Relaxed structures: CdZn5O6

In CdZn5O6, every Cd atom was replaced by Mg, Cu or Ge. Each began in the structure of CdZn5O6, and the atoms and the lattice relaxed within its symmetry.

CuZn5O6 (P3m1), spin-polarized, relaxed in PBE (VASP):
{"group": "P3m1", "cell": {"a": 3.276, "c": 15.894}, "sites": [["Cu", "1b", "1/3", "2/3", 0.3349], ["O", "1b", "1/3", "2/3", 0.2066], ["O", "1b", "1/3", "2/3", 0.5393], ["O", "1b", "1/3", "2/3", 0.8736], ["O", "1c", "2/3", "1/3", 0.0406], ["O", "1c", "2/3", "1/3", 0.3714], ["O", "1c", "2/3", "1/3", 0.7064], ["Zn", "1b", "1/3", "2/3", 0.0006], ["Zn", "1b", "1/3", "2/3", 0.6662], ["Zn", "1c", "2/3", "1/3", 0.1679], ["Zn", "1c", "2/3", "1/3", 0.4985], ["Zn", "1c", "2/3", "1/3", 0.8334]]}
